Relaxed structures: Ta7WC4

One point defect at a time was put into Ta7WC4: Ta vacancy (site 3 of 7); C interstitial. The perfect cell has 24 atoms. Its lattice was held, and the atoms relaxed.

Ta7WC4 (Pm), relaxed in r2SCAN:
{"group": "Pm", "cell": {"a": 5.374, "b": 3.104, "c": 9.792, "beta": 90.01}, "sites": [["C", "1a", 0.9988, 0, 0.998], ["C", "1a", 0.9998, 0, 0.5017], ["C", "1b", 0.5004, 0.5, 0.5014], ["C", "1b", 0.5014, 0.5, 0.9969], ["Ta", "1a", 0.3333, 0, 0.1241], ["Ta", "1a", 0.3341, 0, 0.6279], ["Ta", "1a", 0.6672, 0, 0.3737], ["Ta", "1b", 0.1667, 0.5, 0.3734], ["Ta", "1b", 0.1671, 0.5, 0.8723], ["Ta", "1b", 0.8323, 0.5, 0.6303], ["Ta", "1b", 0.8325, 0.5, 0.1246], ["W", "1a", 0.6664, 0, 0.8755]]}

Ta7WC4 (Pm), relaxed in PBEsol:
{"group": "Pm", "cell": {"a": 5.349, "b": 3.089, "c": 9.75, "beta": 90.0}, "sites": [["C", "1a", 0.5003, 0, 0.4987], ["C", "1a", 0.5015, 0, 0.0031], ["C", "1b", 0.9987, 0.5, 0.002], ["C", "1b", 0.9997, 0.5, 0.4984], ["Ta", "1a", 0.1665, 0, 0.6262], ["Ta", "1a", 0.167, 0, 0.1275], ["Ta", "1a", 0.8324, 0, 0.37], ["Ta", "1a", 0.8327, 0, 0.8756], ["Ta", "1b", 0.3334, 0.5, 0.8762], ["Ta", "1b", 0.3342, 0.5, 0.3722], ["Ta", "1b", 0.6671, 0.5, 0.626], ["W", "1b", 0.6665, 0.5, 0.124]]}

A neutral Ta vacancy (site 3 of 7) in Ta7WC4 (Pm), 24-atom cell, relaxed in r2SCAN:
23
Lattice="-5.3738 3.1037 -0.0003 5.3738 3.1037 0.0003 -0.0006 -3.1037 -9.7917" pbc="T T T"
Ta 0.913 -1.552 -8.573
Ta -1.781 0.003 -8.575
Ta 3.592 -0.003 -8.575
Ta 0.908 1.552 -8.541
Ta -0.911 1.552 -6.209
Ta 1.751 -0.026 -6.078
Ta 4.495 1.552 -6.072
Ta 1.751 3.13 -6.078
C -0.05 0.05 -4.906
C -2.652 1.552 -4.92
C 2.659 1.552 -4.852
C -0.05 3.054 -4.906
Ta -1.832 0.03 -3.654
Ta -1.832 3.074 -3.654
Ta 0.851 1.552 -3.628
Ta -0.882 1.552 -1.273
Ta -0.795 4.656 -1.282
W -3.56 3.094 -1.209
W 1.814 3.114 -1.208
C 2.711 1.552 -0.072
C -2.673 1.552 -0.019
C -5.353 3.112 -0.007
C 0.021 3.095 -0.007

A neutral Ta vacancy (site 3 of 7) in Ta7WC4 (Pm), 24-atom cell, relaxed in PBEsol:
23
Lattice="-5.3489 3.0887 0.0001 5.3489 3.0887 -0.0001 0.0002 -3.0887 -9.7496" pbc="T T T"
Ta 0.911 -1.544 -8.542
Ta -1.77 0.003 -8.541
Ta 3.579 -0.003 -8.541
Ta 0.905 1.544 -8.512
Ta -0.905 1.544 -6.18
Ta 1.743 -0.025 -6.055
Ta 1.743 3.113 -6.055
Ta 4.473 1.544 -6.047
C -0.046 0.044 -4.877
C -2.644 1.544 -4.894
C -0.046 3.044 -4.877
C 2.648 1.544 -4.835
Ta -1.823 0.033 -3.639
Ta 0.849 1.544 -3.614
Ta -1.823 3.056 -3.639
Ta -0.879 1.544 -1.262
Ta -0.804 4.633 -1.274
W -3.544 3.082 -1.2
W 1.805 3.095 -1.2
C 2.7 1.544 -0.067
C -2.662 1.544 -0.019
C -5.327 3.094 -0.011
C 0.022 3.083 -0.011

A neutral C interstitial in Ta7WC4 (Pm), 24-atom cell, relaxed in r2SCAN:
25
Lattice="-5.3738 3.1037 -0.0003 5.3738 3.1037 0.0003 -0.0006 -3.1037 -9.7917" pbc="T T T"
Ta 0.887 -1.569 -8.605
Ta -1.792 0 -8.559
Ta 3.603 0 -8.605
Ta 0.887 1.569 -8.605
C -0.002 3.104 -7.344
Ta 1.787 0 -6.148
Ta 4.492 1.534 -6.102
Ta -0.882 1.57 -6.102
Ta 1.766 3.104 -6.098
C 0.02 0 -4.863
C 2.678 1.539 -4.869
C -2.696 1.565 -4.87
C 0.007 3.104 -4.756
Ta -1.792 0 -3.647
Ta 0.91 1.545 -3.601
Ta -4.464 1.559 -3.601
Ta -1.802 3.104 -3.638
Ta -0.909 1.557 -1.268
Ta -0.909 4.651 -1.268
W -3.578 3.104 -1.229
W 1.789 3.104 -1.231
C 0.003 0 -0.145
C 2.686 1.543 -0.041
C -2.688 1.561 -0.041
C -0.009 3.104 -0.034

A neutral C interstitial in Ta7WC4 (Pm), 24-atom cell, relaxed in PBEsol:
25
Lattice="-5.3489 3.0887 0.0001 5.3489 3.0887 -0.0001 0.0002 -3.0887 -9.7496" pbc="T T T"
Ta 0.884 -1.561 -8.572
Ta 3.586 0 -8.572
Ta 0.884 1.561 -8.572
Ta -1.783 0 -8.53
C -0.002 3.089 -7.313
Ta 1.779 0 -6.116
Ta 4.471 1.527 -6.07
Ta -0.878 1.562 -6.07
Ta 1.759 3.089 -6.068
C 0.022 0 -4.843
C 2.664 1.53 -4.849
C -2.685 1.559 -4.849
C 0.007 3.089 -4.744
Ta -1.784 0 -3.636
Ta 0.906 1.537 -3.588
Ta -4.443 1.552 -3.588
Ta -1.794 3.089 -3.623
Ta -0.903 1.549 -1.262
Ta -0.903 4.628 -1.262
W -3.56 3.089 -1.221
W 1.78 3.089 -1.217
C 0.004 0 -0.137
C 2.675 1.534 -0.042
C -2.674 1.555 -0.042
C -0.011 3.089 -0.034
